Crystal record: ZrTiFe4 (F-43m)

This crystal was derived from HfTiFe4 (F-43m) by replacing Hf by Zr.

We optimised the atoms and lattice with plane-wave r2SCAN, keeping the symmetry. For comparison we relaxed it with the machine-learned potential SevenNet-0.

Computing times, on virtual CPUs of a shared AMD EPYC server
Method | k-points | One run
r2SCAN | 9×9×9 | 65 s on 1 CPU
r2SCAN+rVV10 | 9×9×9 | 47 s on 1 CPU
SevenNet-0 | n/a | under 1 s on 1 CPU
PBEsol+DMFT (w2dynamics) | 16×16×16 | not given
One run is the wall time to compute the 6-atom cell from scratch, at fixed geometry with those k-points, plus any analysis of its bands, orbitals and charges, which differs between methods. DMFT's k-points and times are for primitive cells, which can have fewer atoms, and one run covers its bands and all the iterations of its loop.

r2SCAN tends to overstate a metal's moments. The spins were started parallel, and another order may lie lower.

The crystal is cubic (F-43m). Its primitive cell in fractional coordinates:
a, b, c = 4.93, 4.93, 4.93 Å; α, β, γ = 60°, 60°, 60°
Ti 0.75 0.75 0.75
Fe 0.3753 0.8741 0.3753
Fe 0.3753 0.3753 0.8741
Fe 0.3753 0.3753 0.3753
Fe 0.8741 0.3753 0.3753
Zr 0 0 0

Formation energy (eV/atom): SevenNet-0 gives −0.352
Volume per atom (Å³): SevenNet-0 gives 13.82
Bulk modulus (GPa): SevenNet-0 gives 159

The hybrid HSE06 in a DFT program has no result, as its electronic state failed the program's own checks. The hybrid HISS in a DFT program has no result, as its electronic state failed the program's own checks. Dynamical mean-field theory (PBEsol+DMFT in w2dynamics; U = 6.6 eV and J = 0.82 eV on Fe d; U = 3.7 eV and J = 0.57 eV on Ti d) describes the paramagnet at 600 K. Such results depend on U and J. The paramagnet is a metal whose quasiparticles are damped, so its mass enhancement is rough. It has a mass enhancement of 2.1 and unscreened d moments of up to 0.9 μB.

At 0 K, r2SCAN finds no imaginary vibration at the zone centre.